Relaxed structures: MgCl2

Biaxial strain was applied to MgCl2 in the (001) plane. Positive strain is tensile. The atoms and the rest of the lattice relaxed, so that the only stress is the imposed one.

MgCl2 (P42/mnm), -2% biaxial strain in the (001) plane, relaxed in PBE (VASP):
{"group": "P4_2/mnm", "cell": {"a": 5.894, "c": 3.793}, "sites": [["Cl", "4f", 0.1968, 0.8032, 0.5], ["Mg", "2a", 0, 0, 0]]}

MgCl2 (P42/mnm), -1% biaxial strain in the (001) plane, relaxed in PBE (VASP):
{"group": "P4_2/mnm", "cell": {"a": 5.954, "c": 3.761}, "sites": [["Cl", "4f", 0.1963, 0.8037, 0.5], ["Mg", "2a", 0, 0, 0]]}

MgCl2 (P42/mnm), +1% biaxial strain in the (001) plane, relaxed in PBE (VASP):
{"group": "P4_2/mnm", "cell": {"a": 6.074, "c": 3.704}, "sites": [["Cl", "4f", 0.1946, 0.8054, 0.5], ["Mg", "2a", 0, 0, 0]]}

MgCl2 (P42/mnm), +2% biaxial strain in the (001) plane, relaxed in PBE (VASP):
{"group": "P4_2/mnm", "cell": {"a": 6.134, "c": 3.68}, "sites": [["Cl", "4f", 0.1934, 0.8066, 0.5], ["Mg", "2a", 0, 0, 0]]}

MgCl2 (P42/mnm), +2% biaxial strain in the (001) plane, other dimensions held, relaxed in PBE (VASP):
{"group": "P4_2/mnm", "cell": {"a": 6.134, "c": 3.731}, "sites": [["Cl", "4f", 0.1929, 0.8071, 0.5], ["Mg", "2a", 0, 0, 0]]}
